Relaxed structures: Ga3PSb2

The P and Sb atoms of Ga3PSb2 were arranged in different patterns on the sites that they share. All patterns used one cell of 12 atoms with 6 of these sites, and the atoms and the lattice relaxed.

Ga3PSb2 (F222), relaxed in PBE (VASP):
{"group": "F222", "cell": {"a": 5.976, "b": 5.978, "c": 17.967}, "sites": [["Ga", "4b", 0, 0, 0.5], ["Ga", "8g", 0, 0, 0.178], ["P", "4d", 0.25, 0.25, 0.75], ["Sb", "8h", 0.25, 0.25, 0.0888]]}

Ga3PSb2 (started in F222), relaxed in LDA (CP2K):
{"group": "I-4m2", "cell": {"a": 4.13, "c": 17.515}, "sites": [["Ga", "2b", 0, 0, 0.5], ["Ga", "4e", 0, 0, 0.1778], ["P", "2d", 0, 0.5, 0.75], ["Sb", "4f", 0, 0.5, 0.0887]]}

Ga3PSb2 (C2221), relaxed in PBE (VASP):
{"group": "C222_1", "cell": {"a": 5.983, "b": 17.82, "c": 5.97}, "sites": [["Ga", "4a", 0.2235, 0, 0.5], ["Ga", "8c", 0.2322, 0.1605, 0.9698], ["P", "4b", 0, 0.0777, 0.75], ["Sb", "4b", 0, 0.2466, 0.25], ["Sb", "4b", 0, 0.4166, 0.75]]}

Ga3PSb2 (C2221), relaxed in LDA (CP2K):
{"group": "C222_1", "cell": {"a": 5.845, "b": 17.42, "c": 5.834}, "sites": [["Ga", "4a", 0.2237, 0, 0.5], ["Ga", "8c", 0.2329, 0.1607, 0.9706], ["P", "4b", 0, 0.0778, 0.75], ["Sb", "4b", 0, 0.2465, 0.25], ["Sb", "4b", 0, 0.4166, 0.75]]}

Ga3PSb2 (C222), relaxed in PBE (VASP):
{"group": "C222", "cell": {"a": 5.972, "b": 17.891, "c": 5.993}, "sites": [["Ga", "4k", 0.25, 0.25, 0.7164], ["Ga", "8l", 0.2336, 0.0898, 0.2604], ["P", "4h", 0, 0.1689, 0.5], ["Sb", "2a", 0, 0, 0], ["Sb", "2c", 0, 0.5, 0.5], ["Sb", "4g", 0, 0.329, 0]]}

Ga3PSb2 (C222), relaxed in LDA (CP2K):
{"group": "C222", "cell": {"a": 5.838, "b": 17.466, "c": 5.847}, "sites": [["Ga", "4k", 0.25, 0.25, 0.7169], ["Ga", "8l", 0.2342, 0.0895, 0.2597], ["P", "4h", 0, 0.1687, 0.5], ["Sb", "2a", 0, 0, 0], ["Sb", "2c", 0, 0.5, 0.5], ["Sb", "4g", 0, 0.329, 0]]}
